Relaxed structures: PbFe2ZrO6

A uniaxial stress strained PbFe2ZrO6 along [0001]. Positive strain is tensile. Indices refer to the conventional cell of the ordered crystal (R3). The atoms and the rest of the lattice relaxed, so that the only stress is the imposed one.

PbFe2ZrO6 (R3), -1% uniaxial strain along [0001], spin-polarized, relaxed in PBE (VASP):
{"group": "R3", "cell": {"a": 5.467, "c": 14.159}, "sites": [["Fe", "3a", 0, 0, 0.2473], ["Fe", "3a", 0, 0, 0.7419], ["O", "9b", 0.0015, 0.3622, 0.0088], ["O", "9b", 0.0196, 0.5675, 0.5155], ["Pb", "3a", 0, 0, 0.4803], ["Zr", "3a", 0, 0, 0.9576]]}

PbFe2ZrO6 (R3), +1% uniaxial strain along [0001], spin-polarized, relaxed in PBE (VASP):
{"group": "R3", "cell": {"a": 5.445, "c": 14.445}, "sites": [["Fe", "3a", 0, 0, 0.2476], ["Fe", "3a", 0, 0, 0.7421], ["O", "9b", 0.0011, 0.3607, 0.0092], ["O", "9b", 0.0188, 0.5653, 0.5162], ["Pb", "3a", 0, 0, 0.4778], ["Zr", "3a", 0, 0, 0.9563]]}

PbFe2ZrO6 (R3), +2% uniaxial strain along [0001], spin-polarized, relaxed in PBE (VASP):
{"group": "R3", "cell": {"a": 5.434, "c": 14.588}, "sites": [["Fe", "3a", 0, 0, 0.2477], ["Fe", "3a", 0, 0, 0.7421], ["O", "9b", 0.0007, 0.3599, 0.0094], ["O", "9b", 0.0184, 0.5645, 0.5166], ["Pb", "3a", 0, 0, 0.4766], ["Zr", "3a", 0, 0, 0.9557]]}

PbFe2ZrO6 (R3), +2% uniaxial strain along [0001], other dimensions held, spin-polarized, relaxed in PBE (VASP):
{"group": "R3", "cell": {"a": 5.456, "c": 14.588}, "sites": [["Fe", "3a", 0, 0, 0.2582], ["Fe", "3a", 0, 0, 0.7529], ["O", "9b", 0.0001, 0.3588, 0.9904], ["O", "9b", 0.1195, 0.7675, 0.8164], ["Pb", "3a", 0, 0, 0.5238], ["Zr", "3a", 0, 0, 0.0443]]}
